Relaxed structures: CaAl2TiO6

In CaAl2TiO6, every Ti atom was replaced by Zr or Hf. Each began in the structure of CaAl2TiO6, and the atoms and the lattice relaxed within its symmetry.

CaAl2ZrO6 (R32), held on the lattice of CaAl2TiO6, relaxed in r2SCAN (VASP):
{"group": "R32", "cell": {"a": 5.132, "c": 12.661}, "sites": [["Al", "6c", 0, 0, 0.2474], ["Ca", "3b", 0, 0, 0.5], ["O", "9d", 0, 0.3983, 0], ["O", "9e", 0, 0.5663, 0.5], ["Zr", "3a", 0, 0, 0]]}

CaAl2ZrO6 (R32), held on the lattice of CaAl2TiO6, relaxed in PBE (VASP):
{"group": "R32", "cell": {"a": 5.18, "c": 12.845}, "sites": [["Al", "6c", 0, 0, 0.2469], ["Ca", "3b", 0, 0, 0.5], ["O", "9d", 0, 0.3951, 0], ["O", "9e", 0, 0.5689, 0.5], ["Zr", "3a", 0, 0, 0]]}
